Relaxed structures: MoSSe

In MoSSe, one Mo atom in 8 (next to 6 S) was replaced by Al or Bi. All runs used one cell of 24 atoms, in which the atoms and the lattice relaxed.

Al substituting for Mo (next to 6 S) in MoSSe (P-6m2), 1 in 8, relaxed in PBE+D3(BJ) (VASP):
{"group": "P-6m2", "cell": {"a": 6.502, "c": 12.192}, "sites": [["Al", "1b", 0, 0, 0.5], ["Mo", "1c", "1/3", "2/3", 0], ["Mo", "3j", 0.3333, 0.1667, 0], ["Mo", "3k", 0.5006, 0.0013, 0.5], ["S", "2h", "1/3", "2/3", 0.3755], ["S", "6n", 0.3342, 0.1671, 0.3756], ["Se", "2g", 0, 0, 0.138], ["Se", "6n", 0.5, 0.0001, 0.1381]]}

Bi substituting for Mo (next to 6 S) in MoSSe (P-6m2), 1 in 8, relaxed in PBE+D3(BJ) (VASP):
{"group": "P-6m2", "cell": {"a": 6.648, "c": 12.173}, "sites": [["Bi", "1b", 0, 0, 0.5], ["Mo", "1c", "1/3", "2/3", 0], ["Mo", "3j", 0.3333, 0.1667, 0], ["Mo", "3k", 0.5046, 0.0092, 0.5], ["S", "2h", "1/3", "2/3", 0.3786], ["S", "6n", 0.3665, 0.1832, 0.3692], ["Se", "2g", 0, 0, 0.1365], ["Se", "6n", 0.0002, 0.5001, 0.1361]]}
